Crystal record: HfTaTi2Si4 (Pmm2)

The starting structure is that of TiSi (Pmm2), with 1/4 of the Ti replaced by Hf and 1/4 of the Ti replaced by Ta in one ordered arrangement.

Method
Structure relaxed by PBE in the program VASP. Relaxed separately: the machine-learned potential MACE-MPA-0.

Computing times, on virtual CPUs of a shared server
Method | k-points | One run
PBE (VASP) | 10×5×8 | not given
r2SCAN (Quantum ESPRESSO) | 10×5×8 | 12 min on 12 CPUs
MACE-MPA-0 | n/a | under 1 s on 1 CPU
One run is the wall time to compute the 8-atom cell from scratch, at fixed geometry with those k-points, plus any analysis of its bands, orbitals and charges, which differs between methods.

A machine-learned potential finds that this structure, once disturbed, distorts and gains at least 272 meV per atom. The density of states is a broadened average over interpolated bands, and can be 20% or more from the value at the Fermi level itself. The k-mesh alone can make changes of about 3% in the density of states, so its trend here is hardly resolved.

Structure
The crystal is orthorhombic, Pmm2 (No. 25), with a = 3.670 Å, b = 7.512 Å, c = 4.596 Å. Its sites are Si 2g (0, 0.257, 0.540), 2h (1/2, 0.262, 0.077); Ti 1b (0, 1/2, 0.061), 1d (1/2, 1/2, 0.570); Hf 1a (0, 0, 0.020); Ta 1c (1/2, 0, 0.522).

Properties
Formation energy (eV/atom): PBE gives −0.418, MACE-MPA-0 gives −0.431
Volume per atom (Å³): PBE gives 15.84, MACE-MPA-0 gives 15.62
Density of states at E_F (states/eV per atom): PBE gives 0.57

It has no band gap in PBE.

Stability
At 0 K, MACE-MPA-0 finds almost no stiffness against one strain. Local-orbital vdW-DF-cx in the program SIESTA relaxes the crystal into a higher symmetry, or very nearly so.